Cubic Sc2Nb2O7 from first principles

Sc2Nb2O7 was derived from Al2Ti2O7 (Fd-3m; itself made from Y2Ti2O7 by substitution) by replacing Al by Sc, then replacing Ti by Nb.

Method
r2SCAN: meta-GGA DFT (VASP), gave the structure
PBEsol: plane-wave DFT (Quantum ESPRESSO), relaxed for itself
MACE-MPA-0: machine-learned potential, relaxed for itself

Computing times, on virtual CPUs of a shared Intel Xeon server
Method | k-points | One run
r2SCAN (VASP) | 6×6×6 | not given
r2SCAN (GPAW) | 6×6×6 | 27 min on 8 CPUs
PBEsol (Quantum ESPRESSO) | 6×6×6 | not given
HSE06 (VASP) | 3×3×3 | not given
MACE-MPA-0 | n/a | under 1 s on 1 CPU
One run is the wall time to compute the 22-atom cell from scratch, at fixed geometry with those k-points, plus any analysis of its bands, orbitals and charges, which differs between methods.

A machine-learned potential finds that this structure, once disturbed, distorts and gains at least 55 meV per atom. The density of states is a broadened average over interpolated bands, and can be 20% or more from the value at the Fermi level itself.

Structure
Cubic, Fd-3m (No. 227, origin choice 1), with a = 9.952 Å
O 8a (0, 0, 0), 48f (0, 0, 0.272)
Sc 16c (0.125, 0.125, 0.125)
Nb 16d (0.125, 0.125, 0.625)

Stability
At 0 K, MACE-MPA-0 finds it unstable, with imaginary vibration at the zone centre (down to 307i cm⁻¹).

Properties
Property | Method and value
Formation energy (eV/atom) | r2SCAN gives −3.211, PBEsol gives −2.997, MACE-MPA-0 gives −2.959
Volume per atom (Å³) | r2SCAN gives 11.20, PBEsol gives 11.00, MACE-MPA-0 gives 11.49
Bulk modulus (GPa) | MACE-MPA-0 gives 192
Density of states within 0.4 eV of E_F (states/eV per atom) | r2SCAN gives 0.29, PBEsol gives 0.34

It has no band gap in r2SCAN, and the states at the Fermi level are mainly Nb d.